Crystal record: CuFe7C2 (P4/mmm)

This crystal was built from VMn7N2 (P4/mmm; itself made from Mn4N by substitution) by replacing N by C, then replacing V by Cu, then replacing Mn by Fe.

The geometry is from LDA (420 eV cutoff) under symmetry constraints. Values from the machine-learned potential PET-OMat-S follow a separate relaxation.

Computing times, on virtual CPUs of a shared Intel Xeon (Granite Rapids) server
Method | k-points | One run
LDA | 6×6×9 | 2 min on 4 CPUs
PET-OMat-S | n/a | under 1 s on 1 CPU
One run is the wall time to compute the 10-atom cell from scratch, at fixed geometry with those k-points, plus any analysis of its bands, orbitals and charges, which differs between methods.

The density of states is a broadened average over interpolated bands, and can be 20% or more from the value at the Fermi level itself. In a related crystal, the density of states at E_F still moved on a denser k-mesh. The formation energy's elemental references include diamond-cubic C. Bulk CuFe7C2 was computed with parallel spins. At its relaxed geometry under LDA, the lower of two antiparallel starts ends about 30 meV per magnetic atom higher, and no other order was tried.

data_CuFe7C2
_symmetry_space_group_name_H-M 'P4/mmm'
_symmetry_Int_Tables_number 123
_cell_length_a 5.192
_cell_length_b 5.192
_cell_length_c 3.687
_cell_angle_alpha 90
_cell_angle_beta 90
_cell_angle_gamma 90
loop_
_atom_site_label
_atom_site_fract_x
_atom_site_fract_y
_atom_site_fract_z
C1 0 0 0.5
C2 0.5 0.5 0.5
Cu1 0 0 0
Fe1 0 0.5 0
Fe2 0.2486 0.2486 0.5
Fe3 0.5 0.5 0

Property | Method and value
Formation energy (eV/atom) | LDA gives 0.150, PET-OMat-S gives 0.165
Spin moment per atom (μB) | LDA gives 1.31
Volume per atom (Å³) | LDA gives 9.94, PET-OMat-S gives 10.69
Bulk modulus (GPa) | PET-OMat-S gives 195
Density of states at E_F (states/eV per atom) | LDA gives 0.54

It has no band gap in LDA, and the states at the Fermi level are mainly Fe d.

At 0 K, PET-OMat-S finds no imaginary vibration in a supercell of 80 atoms. In LDA it is unstable against its elements.